Relaxed structures: Mg4SSeTe2

In Mg4SSeTe2, every Mg atom was replaced by Zn or Hg. Each began in the structure of Mg4SSeTe2, and the atoms and the lattice relaxed within its symmetry.

Zn4SSeTe2 (Amm2), relaxed in PBEsol (Quantum ESPRESSO):
{"group": "Amm2", "cell": {"a": 8.192, "b": 8.19, "c": 11.54}, "sites": [["S", "4c", 0.2576, 0, 0.7507], ["Se", "4e", 0.5, 0.2481, 0.0002], ["Te", "4c", 0.2593, 0, 0.248], ["Te", "4d", 0, 0.248, 0.0006], ["Zn", "2a", 0, 0, 0.3701], ["Zn", "2a", 0, 0, 0.8554], ["Zn", "2b", 0.5, 0, 0.3907], ["Zn", "2b", 0.5, 0, 0.8709], ["Zn", "8f", 0.2632, 0.2308, 0.6284]]}
